Relaxed structures: TiH2

Films of TiH2 with (111) faces were cut to different thicknesses. Each has the bulk's composition, and bare surfaces. The in-plane lattice was held at the bulk's, and all atoms relaxed.

The (111) surface of TiH2 (Fm-3m), 7.6 Å film, relaxed in r2SCAN (VASP):
9
Lattice="3.1179 0 0 -1.559 2.7002 0 0 0 19.3162" pbc="T T F"
H 0 0 6.225
Ti 0 1.8 7.059
H 1.559 0.9 7.682
H 0 1.8 8.968
Ti 1.559 0.9 9.658
H 0 0 10.349
H 1.559 0.9 11.634
Ti 0 0 12.257
H 0 1.8 13.091

The (111) surface of TiH2 (Fm-3m), 7.6 Å film, relaxed in PBEsol (VASP):
9
Lattice="3.0943 0 0 -1.5472 2.6797 0 0 0 19.3162" pbc="T T F"
H 0 0 6.254
Ti 0 1.786 7.084
H 1.547 0.893 7.701
H 0 1.786 8.975
Ti 1.547 0.893 9.658
H 0 0 10.341
H 1.547 0.893 11.615
Ti 0 0 12.232
H 0 1.786 13.062

The (111) surface of TiH2 (Fm-3m), 10.1 Å film, relaxed in r2SCAN (VASP):
12
Lattice="3.1179 0 0 -1.559 2.7002 0 0 0 21.8427" pbc="T T F"
H 0 0 6.196
Ti 0 1.8 7.032
H 1.559 0.9 7.648
H 0 1.8 8.932
Ti 1.559 0.9 9.624
H 0 0 10.28
H 1.559 0.9 11.563
Ti 0 0 12.218
H 0 1.8 12.91
H 0 0 14.195
Ti 0 1.8 14.811
H 1.559 0.9 15.646

The (111) surface of TiH2 (Fm-3m), 10.1 Å film, relaxed in PBEsol (VASP):
12
Lattice="3.0943 0 0 -1.5472 2.6797 0 0 0 21.8427" pbc="T T F"
H 0 0 6.246
Ti 0 1.786 7.079
H 1.547 0.893 7.687
H 0 1.786 8.96
Ti 1.547 0.893 9.642
H 0 0 10.287
H 1.547 0.893 11.556
Ti 0 0 12.201
H 0 1.786 12.883
H 0 0 14.155
Ti 0 1.786 14.764
H 1.547 0.893 15.597

The (111) surface of TiH2 (Fm-3m), 12.6 Å film, relaxed in r2SCAN (VASP):
15
Lattice="3.1179 0 0 -1.559 2.7002 0 0 0 24.3692" pbc="T T F"
H 0 0 6.196
Ti 0 1.8 7.031
H 1.559 0.9 7.641
H 0 1.8 8.924
Ti 1.559 0.9 9.613
H 0 0 10.255
H 1.559 0.9 11.533
Ti 0 0 12.185
H 0 1.8 12.836
H 0 0 14.115
Ti 0 1.8 14.756
H 1.559 0.9 15.445
H 0 1.8 16.728
Ti 1.559 0.9 17.338
H 0 0 18.173

The (111) surface of TiH2 (Fm-3m), 12.6 Å film, relaxed in PBEsol (VASP):
15
Lattice="3.0943 0 0 -1.5472 2.6797 0 0 0 24.3692" pbc="T T F"
H 0 0 6.249
Ti 0 1.786 7.081
H 1.547 0.893 7.686
H 0 1.786 8.958
Ti 1.547 0.893 9.639
H 0 0 10.275
H 1.547 0.893 11.541
Ti 0 0 12.185
H 0 1.786 12.828
H 0 0 14.094
Ti 0 1.786 14.73
H 1.547 0.893 15.412
H 0 1.786 16.683
Ti 1.547 0.893 17.288
H 0 0 18.121

The (111) surface of TiH2 (Fm-3m), 15.2 Å film, relaxed in r2SCAN (VASP):
18
Lattice="3.1179 0 0 -1.559 2.7002 0 0 0 26.8957" pbc="T T F"
H 0 0 6.16
Ti 0 1.8 6.995
H 1.559 0.9 7.608
H 0 1.8 8.891
Ti 1.559 0.9 9.582
H 0 0 10.228
H 1.559 0.9 11.505
Ti 0 0 12.162
H 0 1.8 12.811
H 0 0 14.085
Ti 0 1.8 14.734
H 1.559 0.9 15.391
H 0 1.8 16.668
Ti 1.559 0.9 17.313
H 0 0 18.005
H 1.559 0.9 19.287
Ti 0 0 19.9
H 0 1.8 20.736

The (111) surface of TiH2 (Fm-3m), 15.2 Å film, relaxed in PBEsol (VASP):
18
Lattice="3.0943 0 0 -1.5472 2.6797 0 0 0 26.8957" pbc="T T F"
H 0 0 6.247
Ti 0 1.786 7.08
H 1.547 0.893 7.685
H 0 1.786 8.956
Ti 1.547 0.893 9.638
H 0 0 10.272
H 1.547 0.893 11.537
Ti 0 0 12.181
H 0 1.786 12.816
H 0 0 14.079
Ti 0 1.786 14.715
H 1.547 0.893 15.359
H 0 1.786 16.624
Ti 1.547 0.893 17.258
H 0 0 17.94
H 1.547 0.893 19.21
Ti 0 0 19.816
H 0 1.786 20.649
